Relaxed structures: CdHg5Te6

One point defect at a time was put into CdHg5Te6: Hg vacancy (site 1 of 3); Te interstitial. The perfect cell has 24 atoms. Its lattice was held, and the atoms relaxed.

A neutral Hg vacancy (site 1 of 3) in CdHg5Te6 (P1), 24-atom cell, relaxed in PBEsol (VASP):
23
Lattice="-2.7307 -4.5296 7.3017 2.7307 -4.5296 -7.3017 10.8313 -2.2648 0.1305" pbc="T T T"
Te 7.385 -6.284 -5.399
Hg 5.449 -4.524 -4.519
Hg 12.065 -6.494 -3.552
Hg 8.417 -7.303 -2.467
Te 9.778 -4.929 -2.48
Te 5.979 -8.494 -1.748
Te 6.223 -3.849 -1.749
Hg 4.627 -6.183 -1.054
Te 2.158 -4.79 -1.138
Hg 4.093 -2.232 -1.103
Cd 0.125 -6.584 -0.173
Cd 0.079 -1.997 -0.128
Te 8.659 -7.208 1.147
Hg 6.732 -9.172 1.158
Te 8.62 -2.634 1.153
Hg 6.843 -4.652 1.533
Te 4.683 -6.265 1.947
Te 0.786 -7.106 2.516
Te 0.767 -2.553 2.543
Hg 2.585 -4.599 2.567
Hg 9.365 -6.479 3.75
Te 6.958 -5.373 5.002
Te -0.577 -4.774 6.199

A neutral Te interstitial in CdHg5Te6 (P1), 24-atom cell, relaxed in PBEsol (VASP):
25
Lattice="-2.7307 -4.5296 7.3017 2.7307 -4.5296 -7.3017 10.8313 -2.2648 0.1305" pbc="T T T"
Te 7.38 -6.291 -5.486
Hg 5.266 -4.683 -4.828
Te 10.445 -8.671 -3.484
Hg 1.508 -4.323 -3.336
Hg 8.132 -6.935 -2.581
Te 10.002 -4.93 -2.397
Te 5.879 -4.084 -1.86
Te 6.046 -8.466 -1.649
Hg 3.949 -6.7 -1.5
Te 9.17 -10.058 -1.187
Hg 4.113 -2.087 -1.188
Te 2.264 -4.729 -0.6
Cd 0.17 -6.347 0.203
Cd 10.768 -4.2 0.211
Hg 6.699 -4.836 0.798
Te 8.502 -2.679 1.106
Te 8.612 -7.137 1.21
Hg 6.789 -9.16 1.431
Te 4.594 -6.397 1.845
Te 0.82 -2.668 2.646
Te 0.722 -7.194 2.804
Hg 2.794 -4.571 2.799
Hg 9.313 -6.628 3.828
Hg 5.466 -7.42 4.234
Te -0.68 -4.773 6.277
